Relaxed structures: Y2Se3

Biaxial strain was applied to Y2Se3 in the (001) plane. Positive strain is tensile. The atoms and the rest of the lattice relaxed, so that the only stress is the imposed one.

Y2Se3 (C2/m), -3% biaxial strain in the (001) plane, relaxed in HSE06:
{"group": "C2/m", "cell": {"a": 6.883, "b": 11.905, "c": 7.153, "beta": 108.59}, "sites": [["Se", "4i", 0.2442, 0.5, 0.2462], ["Se", "8j", 0.2499, 0.1648, 0.2452], ["Y", "2a", 0, 0, 0], ["Y", "2d", 0, 0.5, 0.5], ["Y", "4g", 0, 0.3325, 0]]}

Y2Se3 (C2/m), -3% biaxial strain in the (001) plane, relaxed in PBEsol:
{"group": "C2/m", "cell": {"a": 6.79, "b": 11.751, "c": 7.066, "beta": 108.61}, "sites": [["Se", "4i", 0.249, 0.5, 0.2501], ["Se", "8j", 0.2496, 0.1663, 0.2489], ["Y", "2a", 0, 0, 0], ["Y", "2d", 0, 0.5, 0.5], ["Y", "4g", 0, 0.3329, 0]]}

Y2Se3 (C2/m), -3% biaxial strain in the (001) plane, relaxed in r2SCAN:
{"group": "C2/m", "cell": {"a": 6.89, "b": 11.919, "c": 7.15, "beta": 108.61}, "sites": [["Se", "4i", 0.2447, 0.5, 0.2465], ["Se", "8j", 0.2499, 0.165, 0.2458], ["Y", "2a", 0, 0, 0], ["Y", "2d", 0, 0.5, 0.5], ["Y", "4g", 0, 0.3323, 0]]}

Y2Se3 (C2/m), -1.5% biaxial strain in the (001) plane, relaxed in HSE06:
{"group": "C2/m", "cell": {"a": 6.989, "b": 12.089, "c": 7.095, "beta": 109.03}, "sites": [["Se", "4i", 0.2414, 0.5, 0.2453], ["Se", "8j", 0.2495, 0.3363, 0.7561], ["Y", "2a", 0, 0, 0], ["Y", "2d", 0, 0.5, 0.5], ["Y", "4g", 0, 0.3322, 0]]}

Y2Se3 (C2/m), -1.5% biaxial strain in the (001) plane, relaxed in PBEsol:
{"group": "C2/m", "cell": {"a": 6.895, "b": 11.932, "c": 7.003, "beta": 109.04}, "sites": [["Se", "4i", 0.2462, 0.5, 0.2489], ["Se", "8j", 0.2498, 0.3347, 0.7522], ["Y", "2a", 0, 0, 0], ["Y", "2d", 0, 0.5, 0.5], ["Y", "4g", 0, 0.3325, 0]]}

Y2Se3 (C2/m), -1.5% biaxial strain in the (001) plane, relaxed in r2SCAN:
{"group": "C2/m", "cell": {"a": 6.996, "b": 12.103, "c": 7.092, "beta": 109.06}, "sites": [["Se", "4i", 0.242, 0.5, 0.2456], ["Se", "8j", 0.2496, 0.3361, 0.7554], ["Y", "2a", 0, 0, 0], ["Y", "2d", 0, 0.5, 0.5], ["Y", "4g", 0, 0.332, 0]]}

Y2Se3 (C2/m), +1.5% biaxial strain in the (001) plane, relaxed in HSE06:
{"group": "C2/m", "cell": {"a": 7.202, "b": 12.457, "c": 6.984, "beta": 109.99}, "sites": [["Se", "4i", 0.236, 0.5, 0.2441], ["Se", "8j", 0.2482, 0.3386, 0.7593], ["Y", "2a", 0, 0, 0], ["Y", "2d", 0, 0.5, 0.5], ["Y", "4g", 0, 0.3319, 0]]}

Y2Se3 (C2/m), +1.5% biaxial strain in the (001) plane, relaxed in PBEsol:
{"group": "C2/m", "cell": {"a": 7.105, "b": 12.296, "c": 6.881, "beta": 109.98}, "sites": [["Se", "4i", 0.2405, 0.5, 0.247], ["Se", "8j", 0.2486, 0.337, 0.755], ["Y", "2a", 0, 0, 0], ["Y", "2d", 0, 0.5, 0.5], ["Y", "4g", 0, 0.3317, 0]]}

Y2Se3 (C2/m), +1.5% biaxial strain in the (001) plane, relaxed in r2SCAN:
{"group": "C2/m", "cell": {"a": 7.21, "b": 12.472, "c": 6.981, "beta": 110.01}, "sites": [["Se", "4i", 0.2367, 0.5, 0.2443], ["Se", "8j", 0.2483, 0.3383, 0.7585], ["Y", "2a", 0, 0, 0], ["Y", "2d", 0, 0.5, 0.5], ["Y", "4g", 0, 0.3315, 0]]}

Y2Se3 (C2/m), +3% biaxial strain in the (001) plane, relaxed in HSE06:
{"group": "C2/m", "cell": {"a": 7.308, "b": 12.641, "c": 6.932, "beta": 110.52}, "sites": [["Se", "4i", 0.2333, 0.5, 0.2439], ["Se", "8j", 0.2476, 0.3397, 0.7612], ["Y", "2a", 0, 0, 0], ["Y", "2d", 0, 0.5, 0.5], ["Y", "4g", 0, 0.3319, 0]]}

Y2Se3 (C2/m), +3% biaxial strain in the (001) plane, relaxed in PBEsol:
{"group": "C2/m", "cell": {"a": 7.21, "b": 12.477, "c": 6.821, "beta": 110.49}, "sites": [["Se", "4i", 0.2378, 0.5, 0.2463], ["Se", "8j", 0.248, 0.3381, 0.7567], ["Y", "2a", 0, 0, 0], ["Y", "2d", 0, 0.5, 0.5], ["Y", "4g", 0, 0.3314, 0]]}

Y2Se3 (C2/m), +3% biaxial strain in the (001) plane, relaxed in r2SCAN:
{"group": "C2/m", "cell": {"a": 7.316, "b": 12.656, "c": 6.928, "beta": 110.53}, "sites": [["Se", "4i", 0.2341, 0.5, 0.2441], ["Se", "8j", 0.2477, 0.3394, 0.7604], ["Y", "2a", 0, 0, 0], ["Y", "2d", 0, 0.5, 0.5], ["Y", "4g", 0, 0.3315, 0]]}

Y2Se3 (C2/m), +3% biaxial strain in the (001) plane, other dimensions held, relaxed in HSE06:
{"group": "C2/m", "cell": {"a": 7.308, "b": 12.641, "c": 7.063, "beta": 110.04}, "sites": [["Se", "4i", 0.2306, 0.5, 0.2413], ["Se", "8j", 0.2481, 0.3405, 0.7642], ["Y", "2a", 0, 0, 0], ["Y", "2d", 0, 0.5, 0.5], ["Y", "4g", 0, 0.3323, 0]]}

Y2Se3 (C2/m), +3% biaxial strain in the (001) plane, other dimensions held, relaxed in PBEsol:
{"group": "C2/m", "cell": {"a": 7.21, "b": 12.477, "c": 6.965, "beta": 110.04}, "sites": [["Se", "4i", 0.2348, 0.5, 0.2434], ["Se", "8j", 0.2483, 0.339, 0.7601], ["Y", "2a", 0, 0, 0], ["Y", "2d", 0, 0.5, 0.5], ["Y", "4g", 0, 0.3318, 0]]}

Y2Se3 (C2/m), +3% biaxial strain in the (001) plane, other dimensions held, relaxed in r2SCAN:
{"group": "C2/m", "cell": {"a": 7.316, "b": 12.656, "c": 7.06, "beta": 110.06}, "sites": [["Se", "4i", 0.2314, 0.5, 0.2416], ["Se", "8j", 0.2481, 0.3402, 0.7633], ["Y", "2a", 0, 0, 0], ["Y", "2d", 0, 0.5, 0.5], ["Y", "4g", 0, 0.3319, 0]]}
